Relaxed structures: C4H11NO2Te

In C4H11NO2Te, every C atom was replaced by Si or Ge. Each began in the structure of C4H11NO2Te, and the atoms and the lattice relaxed within its symmetry.

C4H11NO2Te (Pmn21), relaxed in r2SCAN+D3(BJ):
{"group": "Pmn2_1", "cell": {"a": 8.088, "b": 6.92, "c": 6.114}, "sites": [["C", "2a", 0, 0.8207, 0.9553], ["C", "2a", 0, 0.8302, 0.7081], ["C", "4b", 0.1559, 0.898, 0.0585], ["H", "2a", 0, 0.9837, 0.6642], ["H", "4b", 0.1051, 0.4809, 0.4049], ["H", "4b", 0.1105, 0.7643, 0.6378], ["H", "4b", 0.1578, 0.8772, 0.2349], ["H", "4b", 0.1588, 0.0535, 0.025], ["H", "4b", 0.233, 0.1667, 0.4891], ["N", "2a", 0, 0.4235, 0.3355], ["O", "4b", 0.185, 0.3916, 0.9143], ["Te", "2a", 0, 0.5017, 0.0247]]}

Si4H11NO2Te (Pmn21), relaxed in rVV10:
{"group": "Pmn2_1", "cell": {"a": 8.19, "b": 10.272, "c": 6.278}, "sites": [["H", "2a", 0, 0.9055, 0.5539], ["H", "4b", 0.104, 0.4521, 0.3872], ["H", "4b", 0.1345, 0.162, 0.4382], ["H", "4b", 0.1503, 0.7, 0.558], ["H", "4b", 0.18, 0.1893, 0.8219], ["H", "4b", 0.2112, 0.0009, 0.1356], ["N", "2a", 0, 0.4181, 0.3099], ["O", "4b", 0.185, 0.4544, 0.8852], ["Si", "2a", 0, 0.7677, 0.632], ["Si", "2a", 0, 0.77, 0.0074], ["Si", "4b", 0.2491, 0.1409, 0.6185], ["Te", "2a", 0, 0.5107, 0.0246]]}

Ge4H11NO2Te (Pmn21), relaxed in rVV10:
{"group": "Pmn2_1", "cell": {"a": 8.287, "b": 10.665, "c": 6.429}, "sites": [["Ge", "2a", 0, 0.7691, 0.6055], ["Ge", "2a", 0, 0.774, 0.9882], ["Ge", "4b", 0.2298, 0.1655, 0.6142], ["H", "2a", 0, 0.9092, 0.5419], ["H", "4b", 0.1033, 0.4653, 0.4013], ["H", "4b", 0.141, 0.1277, 0.4131], ["H", "4b", 0.1519, 0.2776, 0.7257], ["H", "4b", 0.1549, 0.704, 0.5286], ["H", "4b", 0.2452, 0.0498, 0.7574], ["N", "2a", 0, 0.4333, 0.3262], ["O", "4b", 0.1833, 0.4545, 0.9161], ["Te", "2a", 0, 0.5169, 0.0423]]}
